Relaxed structures: Ag2CdSnS4

In Ag2CdSnS4, one S atom in 16 (site 2 of 4) was replaced by P, As or Br. All runs used one cell of 32 atoms, in which the atoms and the lattice relaxed.

Ag2CdSnS4 (Pm), relaxed in r2SCAN:
{"group": "Pm", "cell": {"a": 6.781, "b": 4.023, "c": 7.28, "beta": 90.61}, "sites": [["Ag", "1a", 0.0113, 0, 0.9906], ["Ag", "1a", 0.525, 0, 0.3462], ["Cd", "1b", 0.9854, 0.5, 0.485], ["S", "1a", 0.3893, 0, 0.9889], ["S", "1a", 0.8881, 0, 0.3108], ["S", "1b", 0.3701, 0.5, 0.5119], ["S", "1b", 0.8638, 0.5, 0.8179], ["Sn", "1b", 0.5121, 0.5, 0.813]]}

Ag2CdSnS4 (Pm), relaxed in PBEsol:
{"group": "Pm", "cell": {"a": 6.697, "b": 4.023, "c": 7.1, "beta": 90.43}, "sites": [["Ag", "1a", 0.011, 0, 0.9889], ["Ag", "1a", 0.5205, 0, 0.3416], ["Cd", "1b", 0.9882, 0.5, 0.485], ["S", "1a", 0.3836, 0, 0.9948], ["S", "1a", 0.8855, 0, 0.3129], ["S", "1b", 0.3736, 0.5, 0.5023], ["S", "1b", 0.8704, 0.5, 0.8243], ["Sn", "1b", 0.5124, 0.5, 0.8146]]}

Ag2CdSnS4 (Pm), relaxed in r2SCAN+rVV10:
{"group": "Pm", "cell": {"a": 6.754, "b": 3.995, "c": 7.22, "beta": 90.68}, "sites": [["Ag", "1a", 0.0152, 0, 0.9889], ["Ag", "1a", 0.5237, 0, 0.3457], ["Cd", "1b", 0.9847, 0.5, 0.4848], ["S", "1a", 0.3895, 0, 0.9922], ["S", "1a", 0.8865, 0, 0.3086], ["S", "1b", 0.3686, 0.5, 0.5114], ["S", "1b", 0.8647, 0.5, 0.8186], ["Sn", "1b", 0.5123, 0.5, 0.8142]]}

Ag2CdSnS4 (Pm), relaxed in HSE06:
{"group": "Pm", "cell": {"a": 6.791, "b": 4.007, "c": 7.467, "beta": 90.17}, "sites": [["Ag", "1a", 0.5386, 0, 0.3661], ["Ag", "1a", 0.9984, 0, 0.9901], ["Cd", "1b", 0.9848, 0.5, 0.4838], ["S", "1a", 0.3895, 0, 0.9785], ["S", "1a", 0.8952, 0, 0.3096], ["S", "1b", 0.3695, 0.5, 0.5178], ["S", "1b", 0.8595, 0.5, 0.8095], ["Sn", "1b", 0.5097, 0.5, 0.809]]}

P substituting for S (site 2 of 4) in Ag2CdSnS4 (Pm), 1 in 16, relaxed in r2SCAN:
32
Lattice="-6.7532 0 -7.2616 6.8134 0 -7.2898 -6.7833 -7.9857 0.0141" pbc="T T T"
S -0.639 0 -12.242
Ag -3.136 -3.919 -12.028
Cd -6.753 -5.968 -10.969
Cd 0.031 -2.018 -10.983
S -4.208 -1.925 -10.852
S -4.178 -5.909 -10.812
Sn -3.303 -6.073 -8.561
Sn -10.086 -5.987 -8.624
S -7.691 -6.005 -8.582
S -0.881 -5.971 -8.624
Sn -3.303 -1.999 -8.638
S -0.908 -1.981 -8.596
Sn 3.48 -1.913 -8.575
S -4.116 -3.981 -7.352
Ag 0.077 -3.986 -7.364
S 2.667 -4.004 -7.366
S -4.137 0 -7.354
Ag 0.139 0 -7.362
Ag -6.707 -4 -7.35
P 2.549 0 -7.219
S -7.496 -3.991 -5.001
S -0.713 -3.995 -5.015
S -0.831 0 -5.045
Ag 3.622 0 -5.012
Ag -3.166 -4.066 -4.752
Ag -3.274 0 -4.649
Cd -0.061 -1.965 -3.757
Cd -6.844 -6.021 -3.743
S -4.238 -6.061 -3.576
S -4.208 -2.077 -3.536
S -0.911 -2.015 -1.348
Ag -0.021 0 -0.074

P substituting for S (site 2 of 4) in Ag2CdSnS4 (Pm), 1 in 16, relaxed in PBEsol:
32
Lattice="-6.6757 0 -7.0957 6.7296 0 -7.1181 -6.7026 -7.9819 0.0112" pbc="T T T"
S -0.658 0 -11.958
Ag -3.145 -3.925 -11.807
Cd -6.659 -5.968 -10.724
Cd 0.044 -2.014 -10.735
S -4.145 -1.938 -10.66
S -4.11 -5.914 -10.634
Sn -3.261 -6.083 -8.363
Sn -9.966 -5.971 -8.41
S -0.826 -5.968 -8.379
Sn -3.263 -2.011 -8.422
S -0.852 -1.982 -8.359
Sn 3.442 -1.899 -8.374
S -7.555 -5.999 -8.348
Ag -6.627 -4.003 -7.182
Ag 0.076 -3.979 -7.193
S 2.598 -3.98 -7.155
Ag 0.104 0 -7.189
S -4.105 -4.002 -7.144
S -4.119 0 -7.141
P 2.485 0 -7.013
S -7.435 -3.988 -4.873
S -0.733 -3.994 -4.884
S -0.837 0 -4.905
Ag 3.563 0 -4.842
Ag -3.172 -4.057 -4.7
Ag -3.278 0 -4.617
Cd -6.75 -6.013 -3.656
Cd -0.047 -1.969 -3.667
S -4.172 -6.044 -3.553
S -4.137 -2.068 -3.527
S -0.853 -2.014 -1.272
Ag 0.006 0 -0.087

P substituting for S (site 2 of 4) in Ag2CdSnS4 (Pm), 1 in 16, relaxed in r2SCAN+rVV10:
32
Lattice="-6.7261 0 -7.2024 6.7877 0 -7.2318 -6.7569 -7.9305 0.0147" pbc="T T T"
S -0.624 0 -12.149
Ag -3.134 -3.874 -11.955
Cd -6.717 -5.921 -10.874
Cd 0.039 -2.01 -10.888
S -4.203 -1.905 -10.765
S -4.159 -5.854 -10.73
S -0.869 -5.926 -8.551
Sn -3.292 -1.987 -8.558
S -7.659 -5.964 -8.506
Sn -3.284 -6.036 -8.486
Sn -10.049 -5.943 -8.544
S -0.902 -1.967 -8.52
Sn 3.473 -1.895 -8.501
Ag -6.651 -3.976 -7.299
S -4.099 -3.959 -7.268
Ag 0.106 -3.954 -7.313
S 2.658 -3.972 -7.283
S -4.127 0 -7.267
Ag 0.147 0 -7.304
P 2.541 0 -7.141
S -7.474 -3.961 -4.971
S -0.717 -3.97 -4.986
S -0.858 0 -5.016
Ag 3.627 0 -4.951
Ag -3.164 -4.056 -4.738
Ag -3.304 0 -4.64
Cd -6.824 -5.984 -3.719
Cd -0.067 -1.947 -3.734
S -4.234 -6.025 -3.548
S -4.19 -2.076 -3.513
S -0.899 -2.005 -1.334
Ag 0 0 -0.087

P substituting for S (site 2 of 4) in Ag2CdSnS4 (Pm), 1 in 16, relaxed in HSE06:
32
Lattice="-6.782 0 -7.471 6.7887 0 -7.45 -6.7853 -7.9543 -0.0105" pbc="T T T"
S -0.672 0 -12.597
Ag -3.083 -3.942 -12.123
Cd -6.817 -5.96 -11.297
Cd -0.031 -1.994 -11.286
S -4.236 -1.914 -11.136
S -4.238 -5.914 -11.037
Sn -10.13 -5.973 -8.933
S -7.743 -5.979 -8.898
S -0.95 -5.952 -8.898
Sn -3.345 -1.981 -8.923
S -0.958 -1.975 -8.888
Sn -3.364 -6.033 -8.784
Sn 3.422 -1.921 -8.774
S -4.163 0 -7.666
Ag -6.823 -3.976 -7.566
Ag -0.037 -3.978 -7.556
S 2.633 -4.019 -7.628
S -4.152 -3.935 -7.638
Ag 0.057 0 -7.57
P 2.518 0 -7.418
S -7.479 -3.983 -5.168
S -0.694 -3.971 -5.157
S -0.783 0 -5.178
Ag 3.605 0 -5.175
Ag -3.087 -4.013 -4.663
Ag -3.137 0 -4.546
Cd -6.843 -5.991 -3.851
Cd -0.058 -1.963 -3.841
S -4.24 -6.04 -3.675
S -4.241 -2.041 -3.577
S -0.954 -2.002 -1.437
Ag -0.072 0 -0.088

As substituting for S (site 2 of 4) in Ag2CdSnS4 (Pm), 1 in 16, relaxed in r2SCAN:
32
Lattice="-6.748 0 -7.2897 6.8081 0 -7.318 -6.7781 -8.0344 0.0142" pbc="T T T"
S -0.596 0 -12.32
Ag -3.128 -3.947 -12.091
Cd 0.034 -2.036 -11.059
Cd -6.744 -5.999 -11.045
S -4.167 -5.927 -10.853
S -4.208 -1.96 -10.893
Sn -10.08 -6.027 -8.665
S -7.683 -6.021 -8.651
S -0.877 -5.998 -8.665
Sn -3.302 -2.008 -8.679
S -0.905 -2.014 -8.665
Sn -3.3 -6.078 -8.594
Sn 3.478 -1.957 -8.609
S 2.673 -4.053 -7.398
Ag -6.692 -4.024 -7.392
S -4.105 -3.981 -7.384
Ag 0.086 -4.01 -7.406
S -4.12 0 -7.405
Ag -0.03 0 -7.394
As 2.501 0 -7.158
S -0.702 -4.015 -5.052
S -7.48 -4.019 -5.038
S -0.83 0 -5.035
Ag 3.687 0 -4.86
Ag -3.158 -4.087 -4.788
Ag -3.26 0 -4.578
Cd -6.849 -6.042 -3.759
Cd -0.071 -1.992 -3.774
S -4.238 -6.075 -3.589
S -4.197 -2.107 -3.549
S -0.907 -2.036 -1.361
Ag -0.009 0 -0.117

As substituting for S (site 2 of 4) in Ag2CdSnS4 (Pm), 1 in 16, relaxed in PBEsol:
32
Lattice="-6.6764 0 -7.1134 6.7306 0 -7.1362 -6.7035 -8.0287 0.0114" pbc="T T T"
S -0.62 0 -11.999
Ag -3.134 -3.949 -11.845
Cd -6.65 -5.997 -10.771
Cd 0.053 -2.032 -10.782
S -4.098 -5.938 -10.671
S -4.145 -1.969 -10.686
Sn -3.255 -6.089 -8.392
Sn -9.972 -6.008 -8.433
S -7.56 -6.01 -8.394
S -0.818 -5.996 -8.407
Sn -3.268 -2.021 -8.445
S -0.856 -2.018 -8.405
Sn 3.448 -1.94 -8.404
Ag -6.619 -4.024 -7.208
S -4.099 -4.01 -7.167
Ag 0.084 -4.005 -7.22
S 2.604 -4.019 -7.179
S -4.114 0 -7.172
Ag -0.062 0 -7.219
As 2.436 0 -6.957
S -7.425 -4.012 -4.895
S -0.722 -4.017 -4.907
S -0.838 0 -4.892
Ag -3.161 -4.08 -4.72
Ag 3.628 0 -4.703
Ag -3.281 0 -4.597
Cd -6.754 -6.037 -3.669
Cd -0.051 -1.992 -3.68
S -4.172 -6.06 -3.561
S -4.125 -2.091 -3.546
S -0.845 -2.032 -1.282
Ag 0.001 0 -0.114

As substituting for S (site 2 of 4) in Ag2CdSnS4 (Pm), 1 in 16, relaxed in r2SCAN+rVV10:
32
Lattice="-6.7224 0 -7.2227 6.7833 0 -7.2517 -6.7528 -7.9793 0.0145" pbc="T T T"
S -0.577 0 -12.211
Ag -3.126 -3.897 -11.998
Cd 0.048 -2.028 -10.951
Cd -6.705 -5.951 -10.937
S -4.146 -5.877 -10.764
S -4.206 -1.936 -10.791
Sn -10.045 -5.981 -8.571
S -7.654 -5.978 -8.565
S -0.865 -5.953 -8.58
Sn -3.292 -1.998 -8.586
S -0.901 -2.001 -8.579
Sn -3.283 -6.046 -8.511
Sn 3.47 -1.933 -8.525
Ag -6.64 -4.002 -7.332
S -4.09 -3.964 -7.291
Ag 0.113 -3.977 -7.347
S 2.663 -4.016 -7.305
S -4.109 0 -7.298
Ag -0.015 0 -7.334
As 2.493 0 -7.07
S -7.462 -3.989 -5.001
S -0.709 -3.991 -5.015
S -0.862 0 -5.003
Ag -3.156 -4.082 -4.76
Ag 3.7 0 -4.794
Ag -3.308 0 -4.616
Cd -6.833 -6.008 -3.732
Cd -0.08 -1.972 -3.746
S -4.237 -6.043 -3.554
S -4.176 -2.102 -3.526
S -0.896 -2.026 -1.343
Ag 0.012 0 -0.13

Br substituting for S (site 2 of 4) in Ag2CdSnS4 (Pm), 1 in 16, relaxed in r2SCAN:
32
Lattice="-6.6994 -0.0196 -7.3004 6.6912 -0.1068 -7.2654 -6.6408 -8.3663 -0.092" pbc="T T T"
S -7.197 -8.451 -12.447
Ag -3.002 -4.205 -11.74
Cd -6.565 -6.339 -11.259
Cd -0.062 -2.216 -11.144
S -4.125 -2.102 -10.943
S -4.071 -6.219 -10.738
Sn -9.927 -6.44 -8.947
S -7.524 -6.306 -8.822
S -0.89 -6.195 -8.723
Sn -3.301 -2.054 -8.693
S -0.892 -2.085 -8.692
Sn -3.387 -6.31 -8.302
S -10.813 -8.364 -7.691
Ag -0.181 -8.319 -7.628
S 2.613 -4.643 -7.581
Ag -6.694 -4.259 -7.534
Ag -0.087 -4.191 -7.46
Ag -7.194 -8.342 -7.402
S -4.121 -3.917 -7.397
Br 2.319 -1.119 -7.076
S -7.343 -4.193 -5.109
S -7.392 -8.374 -4.983
S -0.624 -4.201 -5.042
Ag -3.12 -4.108 -4.964
Ag -2.884 -8.354 -4.626
Ag -9.739 -8.217 -4.225
S -4.088 -6.276 -3.881
Cd -6.724 -6.26 -3.835
Cd -0.021 -2.136 -3.816
S -4.13 -2.129 -3.64
Sn -3.228 -2.56 -1.48
S -0.888 -2.102 -1.354

Br substituting for S (site 2 of 4) in Ag2CdSnS4 (Pm), 1 in 16, relaxed in PBEsol:
32
Lattice="-6.6103 -0.0173 -7.0883 6.668 -0.0502 -7.1149 -6.6184 -8.3082 -0.0263" pbc="T T T"
S -7.199 -8.34 -12.062
Ag -3.011 -4.18 -11.55
Cd -6.503 -6.259 -10.9
Cd -0.048 -2.142 -10.847
S -4.041 -2.081 -10.696
S -4.014 -6.164 -10.522
Sn -9.83 -6.364 -8.591
S -7.414 -6.207 -8.483
S -0.812 -6.122 -8.452
S -0.82 -2.088 -8.412
Sn -3.239 -2.046 -8.431
Sn -3.318 -6.277 -8.079
S -10.731 -8.295 -7.329
S 2.606 -4.483 -7.284
Ag -6.588 -4.154 -7.311
Ag -7.116 -8.269 -7.206
Ag 0.037 -4.15 -7.25
S -4.087 -3.916 -7.149
Br 2.293 -0.975 -6.902
S -7.315 -4.154 -4.949
S -0.66 -4.147 -4.899
S -7.353 -8.304 -4.817
Ag -3.116 -4.072 -4.772
Ag -2.947 -8.269 -4.446
Ag -9.695 -8.203 -4.158
Cd -6.679 -6.2 -3.7
S -4.074 -6.19 -3.749
Cd 0.003 -2.099 -3.707
S -4.115 -2.088 -3.584
Sn -3.182 -2.499 -1.421
S -0.833 -2.032 -1.275
Ag -6.713 -8.145 -0.271

Br substituting for S (site 2 of 4) in Ag2CdSnS4 (Pm), 1 in 16, relaxed in r2SCAN+rVV10:
32
Lattice="-6.6298 -0.0285 -7.1644 6.668 -0.115 -7.1728 -6.5949 -8.3372 -0.0794" pbc="T T T"
S -7.136 -8.445 -12.27
Ag -3.034 -4.204 -11.655
Cd -6.487 -6.353 -11.095
Cd -0.063 -2.243 -11.002
S -4.057 -2.085 -10.764
S -4.011 -6.217 -10.566
Sn -9.832 -6.437 -8.735
S -7.433 -6.28 -8.675
S -0.858 -6.167 -8.569
S -0.829 -2.093 -8.552
Sn -3.231 -2.07 -8.524
Sn -3.34 -6.323 -8.132
S -10.685 -8.364 -7.459
S 2.642 -4.634 -7.394
Ag -6.582 -4.249 -7.434
Ag 0.013 -4.173 -7.357
Ag -7.044 -8.307 -7.309
S -4.055 -3.935 -7.244
Br 2.313 -1.123 -6.944
S -7.327 -4.195 -5.048
S -0.601 -4.19 -4.964
S -7.348 -8.361 -4.908
Ag -3.075 -4.11 -4.826
Ag -2.878 -8.273 -4.573
Ag -9.708 -8.205 -4.206
Cd -6.722 -6.246 -3.771
S -4.093 -6.244 -3.787
Cd -0.004 -2.13 -3.746
S -4.12 -2.131 -3.582
Sn -3.196 -2.554 -1.434
S -0.867 -2.074 -1.307
Ag -6.717 -8.166 -0.393

Br substituting for S (site 2 of 4) in Ag2CdSnS4 (Pm), 1 in 16, relaxed in HSE06:
32
Lattice="-6.77 -0.0096 -7.4506 6.7183 -0.0813 -7.375 -6.6992 -8.3578 -0.093" pbc="T T T"
S -7.271 -8.42 -12.617
Ag -3.02 -4.174 -11.924
Cd -6.688 -6.304 -11.416
Cd -0.074 -2.18 -11.297
S -4.197 -2.095 -11.126
S -4.147 -6.193 -10.932
Sn -10.035 -6.413 -9.144
S -7.65 -6.286 -8.978
S -0.937 -6.173 -8.877
S -0.963 -2.06 -8.853
Sn -3.357 -2.03 -8.893
Sn -3.398 -6.202 -8.578
S -10.927 -8.341 -7.912
S 2.6 -4.59 -7.765
Ag -0.319 -8.296 -7.659
Ag -6.825 -4.212 -7.605
S -4.17 -3.915 -7.583
Ag -7.348 -8.314 -7.491
Ag -0.156 -4.157 -7.548
Br 2.383 -0.991 -7.304
S -7.377 -4.19 -5.151
S -7.45 -8.362 -5.054
S -0.632 -4.199 -5.109
Ag -3.139 -4.099 -5.083
Ag -2.901 -8.369 -4.66
Ag -9.803 -8.228 -4.301
Cd -6.754 -6.268 -3.903
S -4.119 -6.274 -3.916
Cd -0.039 -2.134 -3.881
S -4.164 -2.142 -3.694
Sn -3.257 -2.547 -1.544
S -0.925 -2.116 -1.414
